Relaxed structures: GeBi2Se2Te2

In GeBi2Se2Te2, every Bi atom was replaced by Sc, Ga or Sb. Each began in the structure of GeBi2Se2Te2, and the atoms and the lattice relaxed within its symmetry.

GeBi2Se2Te2 (I-4m2), unstable to distortion according to a learned potential, relaxed in r2SCAN (VASP):
{"group": "I-4m2", "cell": {"a": 6.004, "c": 12.099}, "sites": [["Bi", "2b", 0, 0, 0.5], ["Bi", "2d", 0, 0.5, 0.75], ["Ge", "2a", 0, 0, 0], ["Se", "4f", 0, 0.5, 0.5063], ["Te", "4e", 0, 0, 0.2425]]}

GeSc2Se2Te2 (I-4m2), unstable to distortion according to a learned potential, relaxed in r2SCAN (VASP):
{"group": "I-4m2", "cell": {"a": 5.67, "c": 11.581}, "sites": [["Ge", "2a", 0, 0, 0], ["Sc", "2b", 0, 0, 0.5], ["Sc", "2d", 0, 0.5, 0.75], ["Se", "4f", 0, 0.5, 0.513], ["Te", "4e", 0, 0, 0.2541]]}

GeSc2Se2Te2 (I-4m2), unstable to distortion according to a learned potential, relaxed in PBE (VASP):
{"group": "I-4m2", "cell": {"a": 5.687, "c": 11.626}, "sites": [["Ge", "2a", 0, 0, 0], ["Sc", "2b", 0, 0, 0.5], ["Sc", "2d", 0, 0.5, 0.75], ["Se", "4f", 0, 0.5, 0.5131], ["Te", "4e", 0, 0, 0.2545]]}

GeGa2Se2Te2 (I-4m2), unstable to distortion according to a learned potential, relaxed in r2SCAN (VASP):
{"group": "I-4m2", "cell": {"a": 5.551, "c": 11.238}, "sites": [["Ga", "2b", 0, 0, 0.5], ["Ga", "2d", 0, 0.5, 0.75], ["Ge", "2a", 0, 0, 0], ["Se", "4f", 0, 0.5, 0.5172], ["Te", "4e", 0, 0, 0.2559]]}

GeGa2Se2Te2 (I-4m2), unstable to distortion according to a learned potential, relaxed in PBE (VASP):
{"group": "I-4m2", "cell": {"a": 5.599, "c": 11.389}, "sites": [["Ga", "2b", 0, 0, 0.5], ["Ga", "2d", 0, 0.5, 0.75], ["Ge", "2a", 0, 0, 0], ["Se", "4f", 0, 0.5, 0.5179], ["Te", "4e", 0, 0, 0.2554]]}

GeGa2Se2Te2 (I-4m2), unstable to distortion according to a learned potential, relaxed in PBEsol (GPAW):
{"group": "I-4m2", "cell": {"a": 5.488, "c": 11.177}, "sites": [["Ga", "2b", 0, 0, 0.5], ["Ga", "2d", 0, 0.5, 0.75], ["Ge", "2a", 0, 0, 0], ["Se", "4f", 0, 0.5, 0.5154], ["Te", "4e", 0, 0, 0.2547]]}

GeSb2Se2Te2 (I-4m2), unstable to distortion according to a learned potential, relaxed in r2SCAN (VASP):
{"group": "I-4m2", "cell": {"a": 5.873, "c": 11.928}, "sites": [["Ge", "2a", 0, 0, 0], ["Sb", "2b", 0, 0, 0.5], ["Sb", "2d", 0, 0.5, 0.75], ["Se", "4f", 0, 0.5, 0.5097], ["Te", "4e", 0, 0, 0.2462]]}

GeSb2Se2Te2 (I-4m2), unstable to distortion according to a learned potential, relaxed in PBE (VASP):
{"group": "I-4m2", "cell": {"a": 5.912, "c": 12.025}, "sites": [["Ge", "2a", 0, 0, 0], ["Sb", "2b", 0, 0, 0.5], ["Sb", "2d", 0, 0.5, 0.75], ["Se", "4f", 0, 0.5, 0.5101], ["Te", "4e", 0, 0, 0.2464]]}
